Relaxed structures: Hf3V2Se8Te2

In Hf3V2Se8Te2, every V atom was replaced by Nb or Ta. Each began in the structure of Hf3V2Se8Te2, and the atoms and the lattice relaxed within its symmetry.

Hf3Nb2Se8Te2 (P3m1), held on the lattice of Hf3V2Se8Te2, relaxed in PBE+D3(BJ) (GPAW):
{"group": "P3m1", "cell": {"a": 3.626, "c": 30.062}, "sites": [["Hf", "1a", 0, 0, 0.5922], ["Hf", "1a", 0, 0, 0.8039], ["Hf", "1a", 0, 0, 0.9994], ["Nb", "1a", 0, 0, 0.2067], ["Nb", "1a", 0, 0, 0.3978], ["Se", "1b", "1/3", "2/3", 0.2594], ["Se", "1b", "1/3", "2/3", 0.4503], ["Se", "1b", "1/3", "2/3", 0.6462], ["Se", "1b", "1/3", "2/3", 0.8566], ["Se", "1c", "2/3", "1/3", 0.1541], ["Se", "1c", "2/3", "1/3", 0.3451], ["Se", "1c", "2/3", "1/3", 0.5383], ["Se", "1c", "2/3", "1/3", 0.9467], ["Te", "1b", "1/3", "2/3", 0.0638], ["Te", "1c", "2/3", "1/3", 0.7396]]}
